Crystal record: AuLi4 (I4/mmm)

This crystal was built from AuAg4 (Immm) by replacing Ag by Mg, then replacing Mg by Li.

r2SCAN: meta-GGA DFT (our DFT code), gave the structure
HSE06: hybrid DFT (our DFT code), relaxed for itself
PBEsol: plane-wave DFT (our DFT code), relaxed for itself
PET-MAD-S 1.6: machine-learned potential, relaxed for itself

Computing times, on virtual CPUs of a shared AMD EPYC server
Method | k-points | One run
r2SCAN (our DFT code) | 11×11×11 | 37 s on 1 CPU
PBEsol (our DFT code) | 11×11×11 | 27 s on 1 CPU
r2SCAN+SOC (our DFT code) | 11×11×11 | 82 s on 2 CPUs
MS-B86bl (VASP) | 11×11×11 | not given
HSE06 (our DFT code) | 9×9×9 | 35 s on 4 CPUs
PET-MAD-S 1.6 | n/a | 1 s on 1 CPU
One run is the wall time to compute the 5-atom cell from scratch, at fixed geometry with those k-points, plus any analysis of its bands, orbitals and charges, which differs between methods.

A machine-learned potential finds that this structure, once disturbed, distorts and gains at least 8 meV per atom. HSE06 tends to make a metal's bands too wide and its moments too large, so a GGA is often nearer to measurement. The density of states is a broadened average over interpolated bands, and can be 20% or more from the value at the Fermi level itself.

The crystal is tetragonal (I4/mmm). Its primitive cell in fractional coordinates:
a, b, c = 3.347, 3.347, 8.073 Å; α, β, γ = 101.96°, 101.96°, 90°
Li 0.8127 0.8127 0.6254
Li 0.1873 0.1873 0.3746
Li 0.582 0.582 0.1641
Li 0.418 0.418 0.8359
Au 0 0 0

Property | Method and value
Formation energy (eV/atom) | r2SCAN gives −0.261, HSE06 gives −0.250, PBEsol gives −0.248, PET-MAD-S 1.6 gives −0.263
Volume per atom (Å³) | r2SCAN gives 17.29, HSE06 gives 17.42, PBEsol gives 16.80, PET-MAD-S 1.6 gives 17.41
Bulk modulus (GPa) | HSE06 gives 24
Density of states at E_F (states/eV per atom) | r2SCAN gives 0.34, HSE06 gives 0.30, PBEsol gives 0.36
Highest phonon at Γ (cm⁻¹) | r2SCAN gives 412, HSE06 gives 410, PBEsol gives 415, PET-MAD-S 1.6 gives 410

It has no band gap in r2SCAN, and the states at the Fermi level are mainly Li s and Li p. It has none in HSE06 either.

At 0 K, r2SCAN finds no imaginary vibration at the zone centre, though PBEsol finds almost no stiffness against one strain.